Relaxed structures: GaAlP2

In GaAlP2, a fraction x of the Al atoms was replaced by Sc. Every composition used one cell of 16 atoms with 4 of these sites, and the atoms and the lattice relaxed.

Ga2ScAlP4 (I212121), relaxed in PBEsol (VASP):
{"group": "I2_12_12_1", "cell": {"a": 5.511, "b": 5.581, "c": 22.371}, "sites": [["Al", "4c", 0, 0.25, 0.5667], ["Ga", "4c", 0, 0.25, 0.3111], ["Ga", "4c", 0, 0.25, 0.8083], ["P", "4a", 0.244, 0.5, 0.25], ["P", "4b", 0.25, 0.4713, 0.5], ["P", "8d", 0.238, 0.0056, 0.6306], ["Sc", "4c", 0, 0.25, 0.0633]]}

GaScP2 (P-4m2), relaxed in PBEsol (VASP):
{"group": "P-4m2", "cell": {"a": 3.939, "c": 11.681}, "sites": [["Ga", "2g", 0, 0.5, 0.6141], ["P", "1a", 0, 0, 0], ["P", "1d", 0, 0, 0.5], ["P", "2f", 0.5, 0.5, 0.2716], ["Sc", "2g", 0, 0.5, 0.1347]]}
